Relaxed structures: In3GaAs2Sb2

In In3GaAs2Sb2, every Sb atom was replaced by P or Bi. Each began in the structure of In3GaAs2Sb2, and the atoms and the lattice relaxed within its symmetry.

In3GaAs2P2 (P-4m2), relaxed in PBE (VASP):
{"group": "P-4m2", "cell": {"a": 4.208, "c": 11.973}, "sites": [["As", "2g", 0, 0.5, 0.634], ["Ga", "1b", 0.5, 0.5, 0], ["In", "1c", 0.5, 0.5, 0.5], ["In", "2e", 0, 0, 0.2319], ["P", "2g", 0, 0.5, 0.1064]]}

In3GaAs2Bi2 (P-4m2), held on the lattice of In3GaAs2Sb2, relaxed in PBE (VASP):
{"group": "P-4m2", "cell": {"a": 4.464, "c": 12.608}, "sites": [["As", "2g", 0, 0.5, 0.6163], ["Bi", "2g", 0, 0.5, 0.1245], ["Ga", "1b", 0.5, 0.5, 0], ["In", "1c", 0.5, 0.5, 0.5], ["In", "2e", 0, 0, 0.2676]]}
